Crystal record: Sn2TiSe3Te3 (Cm)

This crystal was built from Hf2TiSe3Te3 (Cm; itself made from HfSe2 by substitution) by replacing Hf by Sn.

The geometry is from r2SCAN+rVV10 (VASP, 450 eV cutoff) under symmetry constraints. Single-point runs followed with the hybrid HSE06 (VASP) and vdW-DF3-opt2 (Quantum ESPRESSO). Values from rev-vdW-DF2 (Quantum ESPRESSO) follow a separate relaxation.

Computing times, on virtual CPUs of a shared Intel Xeon server
Method | k-points | One run
r2SCAN+rVV10 (VASP) | 9×9×4 | not given
rev-vdW-DF2 (Quantum ESPRESSO) | 9×9×4 | 5.8 min on 16 CPUs
vdW-DF3-opt2 (Quantum ESPRESSO) | 9×9×4 | 7.1 min on 16 CPUs
SCAN (VASP) | 9×9×4 | not given
HSE06 (VASP) | 10×10×4 | not given
One run is the wall time to compute the 9-atom cell from scratch, at fixed geometry with those k-points, plus any analysis of its bands, orbitals and charges, which differs between methods. HSE06 (VASP) takes its exact exchange from every second k-point along each axis.

HSE06 tends to make a metal's bands too wide and its moments too large, so a GGA is often nearer to measurement. vdW-DF3-opt2 is a nonlocal van der Waals functional of the third generation, whose exchange and kernel were fitted together to molecular dimers. The density of states is a broadened average over interpolated bands, and can be 20% or more from the value at the Fermi level itself.

Property | r2SCAN+rVV10 | HSE06 | rev-vdW-DF2 | vdW-DF3-opt2
Formation energy (eV/atom) | −0.496 | n/a | −0.422 | n/a
Volume per atom (Å³) | 28.35 | n/a | 28.22 | n/a
Density of states at E_F (states/eV per atom) | 0.26 | 0.18 | 0.35 | 0.36

It has no band gap in r2SCAN+rVV10, and the states at the Fermi level are mainly Te p, Ti d and Se p. It has none in HSE06 either.

The crystal is monoclinic (Cm). Its primitive cell in extended XYZ format, in Å:
9
Lattice="0 -3.8341 0 -7.3153 1.9171 -0.186 2.5811 0 -9.0315" pbc="T T T"
Ti -1.402 -1.917 -3.262
Se -5.202 -1.917 -6.483
Se -1.327 -1.917 -5.754
Se -2.771 0 -8.775
Te -3.487 0 -3.204
Te 0.549 0 -2.896
Te -2.06 -1.917 -0.489
Sn -4.655 -1.917 -9.149
Sn -3.316 0 -6.076